Relaxed structures: UMn4P2

One point defect at a time was put into UMn4P2: Mn vacancy; U vacancy. The perfect cell has 28 atoms. In each cell the atoms and the lattice relaxed.

A neutral U vacancy in UMn4P2 (P42/mnm), 28-atom cell, spin-polarized, relaxed in PBEsol (doubtful):
{"group": "Immm", "cell": {"a": 7.29, "b": 9.645, "c": 9.759}, "sites": [["Mn", "8l", 0, 0.2131, 0.3735], ["Mn", "8l", 0, 0.28, 0.1306], ["Mn", "16o", 0.2456, 0.3697, 0.2841], ["P", "4i", 0, 0, 0.2614], ["P", "4j", 0, 0.5, 0.2124], ["P", "8n", 0.2432, 0.2064, 0], ["U", "2b", 0, 0.5, 0.5], ["U", "4f", 0.2379, 0, 0.5]]}
